Triclinic In2Ga2N3Sb from first principles

In2Ga2N3Sb was built from In2Ga2As3Sb (Cm; itself made from InAs by substitution) by replacing As by N.

PBE: plane-wave DFT (VASP), gave the structure
SevenNet-l3i5: machine-learned potential, relaxed for itself

Computing times, on virtual CPUs of a shared server
Method | k-points | One run
PBE (VASP) | 10×10×5 | 2.9 min on 8 CPUs
SCAN (VASP) | 10×10×5 | 5.6 min on 16 CPUs
SevenNet-l3i5 | n/a | under 1 s on 1 CPU
One run is the wall time to compute the 8-atom cell from scratch, at fixed geometry with those k-points, plus any analysis of its bands, orbitals and charges, which differs between methods.

The cell's proportions changed by 46% as it relaxed. The density of states is a broadened average over interpolated bands, and can be 20% or more from the value at the Fermi level itself.

The crystal is triclinic (P1). Its primitive cell in extended XYZ format, in Å:
8
Lattice="-5.4792 -1.5018 -0.1879 -5.5856 1.8499 0.0243 0.952 -0.3749 -8.0153" pbc="T T T"
Ga -4.07 -0.15 -6.354
Ga -7.01 -0.072 -5.177
N -9.959 0.071 -7.345
N -5.166 -0.172 -4.646
N -2.123 -0.206 -5.897
In -5.029 1.427 -3.147
In -0.886 -0.153 -7.832
Sb -7.838 0.442 -2.272

At 0 K, SevenNet-l3i5 finds a vibration that is very soft or unstable. In PBE it is unstable against its elements.

Property | Method and value
Formation energy (eV/atom) | PBE gives 0.115, SevenNet-l3i5 gives 0.086
Volume per atom (Å³) | PBE gives 18.54, SevenNet-l3i5 gives 18.71
Bulk modulus (GPa) | SevenNet-l3i5 gives 41
Density of states at E_F (states/eV per atom) | PBE gives 0.21

It has no band gap in PBE. Local-orbital LDA in the program CP2K disagrees on the formation energy, giving −0.102 eV/atom. The tight-binding model GFN1-xTB has no result, as it failed a test of convergence.